Relaxed structures: Y2In2Se5S

In Y2In2Se5S, every Y atom was replaced by Sc, La, Gd or Lu. Each began in the structure of Y2In2Se5S, and the atoms and the lattice relaxed within its symmetry.

Y2In2Se5S (Cm), relaxed in rVV10 (our DFT code):
{"group": "Cm", "cell": {"a": 20.473, "b": 4.178, "c": 7.23, "beta": 110.65}, "sites": [["In", "2a", 0.2799, 0, 0.6155], ["In", "2a", 0.2807, 0.5, 0.1102], ["S", "2a", 0.2296, 0.5, 0.7294], ["Se", "2a", 0.0786, 0.5, 0.246], ["Se", "2a", 0.0793, 0, 0.7456], ["Se", "2a", 0.2192, 0, 0.2182], ["Se", "2a", 0.4154, 0, 0.7496], ["Se", "2a", 0.4159, 0.5, 0.2499], ["Y", "2a", 0.0038, 0, 0.0036], ["Y", "2a", 0.0042, 0.5, 0.5053]]}

Y2In2Se5S (Cm), relaxed in optB88-vdW (CP2K):
{"group": "Cm", "cell": {"a": 20.561, "b": 4.152, "c": 7.185, "beta": 110.41}, "sites": [["In", "2a", 0.2811, 0, 0.618], ["In", "2a", 0.2819, 0.5, 0.1121], ["S", "2a", 0.2298, 0.5, 0.7304], ["Se", "2a", 0.0773, 0.5, 0.2441], ["Se", "2a", 0.0779, 0, 0.7436], ["Se", "2a", 0.22, 0, 0.2198], ["Se", "2a", 0.4157, 0, 0.7493], ["Se", "2a", 0.4162, 0.5, 0.2496], ["Y", "2a", 0.0032, 0, 0.0023], ["Y", "2a", 0.0035, 0.5, 0.504]]}

Sc2In2Se5S (Cm), relaxed in r2SCAN+D3(BJ) (our DFT code):
{"group": "Cm", "cell": {"a": 20.37, "b": 3.961, "c": 6.852, "beta": 109.6}, "sites": [["In", "2a", 0.2865, 0, 0.6211], ["In", "2a", 0.2872, 0.5, 0.1184], ["S", "2a", 0.2325, 0.5, 0.7326], ["Sc", "2a", 0.0006, 0, 0.0002], ["Sc", "2a", 0.0011, 0.5, 0.502], ["Se", "2a", 0.0694, 0.5, 0.2361], ["Se", "2a", 0.07, 0, 0.7364], ["Se", "2a", 0.2224, 0, 0.2217], ["Se", "2a", 0.4182, 0, 0.752], ["Se", "2a", 0.4187, 0.5, 0.2528]]}

Sc2In2Se5S (Cm), relaxed in HSE06+D3(BJ) (our DFT code):
{"group": "Cm", "cell": {"a": 19.935, "b": 3.917, "c": 6.786, "beta": 109.89}, "sites": [["In", "2a", 0.2843, 0, 0.6187], ["In", "2a", 0.2853, 0.5, 0.1167], ["S", "2a", 0.2295, 0.5, 0.7298], ["Sc", "2a", 0.0019, 0, 0.0013], ["Sc", "2a", 0.0025, 0.5, 0.5036], ["Se", "2a", 0.0728, 0.5, 0.24], ["Se", "2a", 0.0736, 0, 0.7401], ["Se", "2a", 0.2192, 0, 0.2182], ["Se", "2a", 0.4184, 0, 0.7518], ["Se", "2a", 0.419, 0.5, 0.2528]]}

La2In2Se5S (Cm), relaxed in vdW-DF3-opt2 (Quantum ESPRESSO):
{"group": "Cm", "cell": {"a": 19.64, "b": 4.351, "c": 7.539, "beta": 112.57}, "sites": [["In", "2a", 0.2705, 0.5, 0.0962], ["In", "2a", 0.2708, 0, 0.6093], ["La", "2a", 0.0071, 0.5, 0.5086], ["La", "2a", 0.0118, 0, 0.0116], ["S", "2a", 0.2252, 0.5, 0.7243], ["Se", "2a", 0.0892, 0.5, 0.2614], ["Se", "2a", 0.0895, 0, 0.7519], ["Se", "2a", 0.216, 0, 0.2151], ["Se", "2a", 0.413, 0.5, 0.2433], ["Se", "2a", 0.4135, 0, 0.7515]]}

La2In2Se5S (Cm), relaxed in r2SCAN+D3(BJ) (our DFT code):
{"group": "Cm", "cell": {"a": 20.147, "b": 4.306, "c": 7.458, "beta": 111.72}, "sites": [["In", "2a", 0.2746, 0.5, 0.1018], ["In", "2a", 0.2746, 0, 0.6123], ["La", "2a", 0.005, 0.5, 0.5061], ["La", "2a", 0.0076, 0, 0.0075], ["S", "2a", 0.2316, 0.5, 0.7308], ["Se", "2a", 0.0849, 0.5, 0.2551], ["Se", "2a", 0.0851, 0, 0.7491], ["Se", "2a", 0.222, 0, 0.2214], ["Se", "2a", 0.4106, 0.5, 0.2423], ["Se", "2a", 0.4108, 0, 0.7469]]}

La2In2Se5S (Cm), relaxed in HSE06+D3(BJ) (our DFT code):
{"group": "Cm", "cell": {"a": 19.541, "b": 4.27, "c": 7.405, "beta": 112.25}, "sites": [["In", "2a", 0.2287, 0.5, 0.0665], ["In", "2a", 0.2292, 0, 0.5551], ["La", "2a", 0.4886, 0.5, 0.9885], ["La", "2a", 0.4944, 0, 0.4962], ["S", "2a", 0.2716, 0, 0.2702], ["Se", "2a", 0.0886, 0.5, 0.9273], ["Se", "2a", 0.0893, 0, 0.4186], ["Se", "2a", 0.2817, 0.5, 0.7811], ["Se", "2a", 0.4106, 0, 0.0843], ["Se", "2a", 0.4107, 0.5, 0.5723]]}

Gd2In2Se5S (Cm), spin-polarized, relaxed in r2SCAN+D3(BJ) (our DFT code):
{"group": "Cm", "cell": {"a": 20.454, "b": 4.144, "c": 7.173, "beta": 110.5}, "sites": [["Gd", "2a", 0.0029, 0, 0.0028], ["Gd", "2a", 0.0031, 0.5, 0.5039], ["In", "2a", 0.2807, 0, 0.6167], ["In", "2a", 0.2813, 0.5, 0.1107], ["S", "2a", 0.2332, 0.5, 0.7329], ["Se", "2a", 0.0775, 0.5, 0.2449], ["Se", "2a", 0.078, 0, 0.7442], ["Se", "2a", 0.2234, 0, 0.2228], ["Se", "2a", 0.4131, 0, 0.7472], ["Se", "2a", 0.4134, 0.5, 0.2472]]}

Gd2In2Se5S (Cm), spin-polarized, relaxed in HSE06+D3(BJ) (our DFT code):
{"group": "Cm", "cell": {"a": 20.005, "b": 4.104, "c": 7.11, "beta": 110.81}, "sites": [["Gd", "2a", 0.0045, 0.5, 0.5056], ["Gd", "2a", 0.0045, 0, 0.0043], ["In", "2a", 0.2782, 0, 0.614], ["In", "2a", 0.2789, 0.5, 0.1082], ["S", "2a", 0.2305, 0.5, 0.7301], ["Se", "2a", 0.0814, 0.5, 0.2495], ["Se", "2a", 0.082, 0, 0.7479], ["Se", "2a", 0.2204, 0, 0.2197], ["Se", "2a", 0.4129, 0, 0.7471], ["Se", "2a", 0.4133, 0.5, 0.2468]]}

Lu2In2Se5S (Cm), relaxed in r2SCAN+D3(BJ) (our DFT code):
{"group": "Cm", "cell": {"a": 20.462, "b": 4.051, "c": 7.01, "beta": 109.99}, "sites": [["In", "2a", 0.2837, 0, 0.6191], ["In", "2a", 0.2843, 0.5, 0.1149], ["Lu", "2a", 0.0015, 0, 0.0012], ["Lu", "2a", 0.0019, 0.5, 0.5027], ["S", "2a", 0.2332, 0.5, 0.7332], ["Se", "2a", 0.0735, 0.5, 0.2403], ["Se", "2a", 0.074, 0, 0.7403], ["Se", "2a", 0.2232, 0, 0.2227], ["Se", "2a", 0.4155, 0, 0.7493], ["Se", "2a", 0.4159, 0.5, 0.2497]]}

Lu2In2Se5S (Cm), relaxed in HSE06+D3(BJ) (our DFT code):
{"group": "Cm", "cell": {"a": 20.041, "b": 4.019, "c": 6.965, "beta": 110.33}, "sites": [["In", "2a", 0.2811, 0, 0.9458], ["In", "2a", 0.282, 0.5, 0.4515], ["Lu", "2a", 0.003, 0, 0.0034], ["Lu", "2a", 0.0034, 0.5, 0.5025], ["S", "2a", 0.2305, 0.5, 0.7304], ["Se", "2a", 0.0775, 0.5, 0.91], ["Se", "2a", 0.0782, 0, 0.4117], ["Se", "2a", 0.2203, 0, 0.2209], ["Se", "2a", 0.4151, 0, 0.0816], ["Se", "2a", 0.4157, 0.5, 0.5821]]}

Lu2In2Se5S (Cm), relaxed in optB88-vdW (CP2K):
{"group": "Cm", "cell": {"a": 20.602, "b": 4.096, "c": 7.083, "beta": 110.04}, "sites": [["In", "2a", 0.2834, 0, 0.6197], ["In", "2a", 0.2838, 0.5, 0.114], ["Lu", "2a", 0.0021, 0, 0.0029], ["Lu", "2a", 0.0027, 0.5, 0.5018], ["S", "2a", 0.2302, 0.5, 0.7305], ["Se", "2a", 0.0747, 0, 0.7407], ["Se", "2a", 0.0748, 0.5, 0.2409], ["Se", "2a", 0.2204, 0, 0.2202], ["Se", "2a", 0.4172, 0, 0.751], ["Se", "2a", 0.4174, 0.5, 0.2516]]}

Sc2In2Se5S (Cm), held on the lattice of Y2In2Se5S, relaxed in rVV10 (our DFT code):
{"group": "Cm", "cell": {"a": 20.473, "b": 4.178, "c": 7.23, "beta": 110.65}, "sites": [["In", "2a", 0.2849, 0, 0.6204], ["In", "2a", 0.2853, 0.5, 0.1152], ["S", "2a", 0.233, 0.5, 0.7328], ["Sc", "2a", 0.0015, 0, 0.0015], ["Sc", "2a", 0.0021, 0.5, 0.5029], ["Se", "2a", 0.0674, 0.5, 0.2343], ["Se", "2a", 0.0678, 0, 0.7345], ["Se", "2a", 0.2222, 0, 0.2215], ["Se", "2a", 0.421, 0, 0.755], ["Se", "2a", 0.4213, 0.5, 0.2551]]}

Sc2In2Se5S (Cm), held on the lattice of Y2In2Se5S, relaxed in r2SCAN+D3(BJ) (our DFT code):
{"group": "Cm", "cell": {"a": 20.461, "b": 4.115, "c": 7.123, "beta": 110.33}, "sites": [["In", "2a", 0.2868, 0, 0.6226], ["In", "2a", 0.2871, 0.5, 0.1173], ["S", "2a", 0.237, 0.5, 0.7369], ["Sc", "2a", 0.0002, 0.5, 0.5007], ["Sc", "2a", 0.4998, 0.5, 0.9997], ["Se", "2a", 0.0647, 0.5, 0.2315], ["Se", "2a", 0.065, 0, 0.7316], ["Se", "2a", 0.2269, 0, 0.2265], ["Se", "2a", 0.4194, 0, 0.7532], ["Se", "2a", 0.4196, 0.5, 0.2533]]}

Sc2In2Se5S (Cm), held on the lattice of Y2In2Se5S, relaxed in HSE06+D3(BJ) (our DFT code):
{"group": "Cm", "cell": {"a": 20.043, "b": 4.068, "c": 7.053, "beta": 110.6}, "sites": [["In", "2a", 0.2148, 0, 0.5451], ["In", "2a", 0.2154, 0.5, 0.0508], ["S", "2a", 0.2659, 0, 0.2657], ["Sc", "2a", 0.4984, 0, 0.4992], ["Sc", "2a", 0.4989, 0.5, 0.9987], ["Se", "2a", 0.0802, 0, 0.4137], ["Se", "2a", 0.0805, 0.5, 0.9139], ["Se", "2a", 0.2764, 0.5, 0.7759], ["Se", "2a", 0.4313, 0.5, 0.598], ["Se", "2a", 0.4317, 0, 0.099]]}
